Relaxed structures: TiSi

One point defect at a time was put into TiSi: Si vacancy; Ti vacancy; C interstitial. The perfect cell has 32 atoms. Its lattice was held, and the atoms relaxed.

A neutral Si vacancy in TiSi (Pnma), 32-atom cell, relaxed in r2SCAN:
31
Lattice="-6.5015 0 -4.9883 6.5015 0 -4.9883 0 -7.271 4.9883" pbc="T T T"
Si -0.279 -0.913 -8.195
Ti 2.104 -0.926 -6.835
Si 0.29 -2.725 -6.744
Si -2.979 -2.733 -5.692
Ti -1.137 -4.522 -5.624
Ti -1.161 -0.897 -5.63
Si 3.002 -0.834 -4.351
Ti 1.135 -6.362 -4.343
Si 2.963 -4.551 -4.265
Ti 1.159 -2.715 -4.329
Si -3.539 -0.902 -4.265
Si -0.279 -4.54 -3.206
Si -0.29 -0.913 -3.214
Ti -2.095 -6.362 -3.13
Ti -2.119 -2.727 -3.126
Ti 4.382 -2.726 -3.126
Ti -4.396 -4.545 -1.872
Ti 2.105 -0.908 -1.872
Si 0.328 -6.362 -1.756
Ti 2.104 -4.527 -1.846
Si 0.29 -2.729 -1.756
Si -2.985 -6.362 -0.725
Si -2.979 -2.72 -0.703
Ti -1.161 -4.556 -0.641
Ti -1.137 -0.931 -0.635
Ti 1.125 -6.362 0.648
Si 3.002 -4.619 0.637
Ti 1.159 -2.738 0.66
Ti -2.099 -6.362 1.843
Si -0.29 -4.54 1.774
Si 0.242 -6.362 3.229

A neutral C interstitial in TiSi (Pnma), 32-atom cell, relaxed in PBE:
33
Lattice="-6.5316 0 -5.008 6.5316 0 -5.008 0 -7.2993 5.008" pbc="T T T"
Si -0.301 -0.938 -8.272
Ti 2.127 -1.084 -6.91
Si 0.248 -2.784 -6.805
Si -2.917 -2.713 -5.754
Ti -1.158 -4.587 -5.674
Ti -1.117 -0.902 -5.677
Ti 1.148 -2.74 -4.394
Ti 1.213 -6.387 -4.304
Si 3.005 -4.532 -4.343
Si -3.527 -0.942 -4.343
Si 2.979 -0.939 -4.296
Si -0.301 -4.537 -3.264
Si -0.297 -0.879 -3.258
Ti -2.108 -6.387 -3.171
Ti -2.106 -2.732 -3.166
Ti 4.426 -2.743 -3.166
C 2.178 -6.387 -2.081
Ti -4.403 -4.551 -1.886
Ti 2.127 -4.391 -1.902
Ti 2.129 -0.923 -1.886
Si 0.276 -6.387 -1.784
Si 0.248 -2.69 -1.797
Si -2.959 -6.387 -0.749
Si 3.563 -6.387 -0.713
Ti -1.117 -4.573 -0.669
Si -2.917 -2.761 -0.746
Ti -1.158 -0.887 -0.665
Ti 1.176 -6.387 0.607
Ti 1.148 -2.734 0.614
Si 2.979 -4.536 0.712
Si -0.297 -4.596 1.75
Ti -2.203 -6.387 1.88
Si 0.326 -6.387 3.243
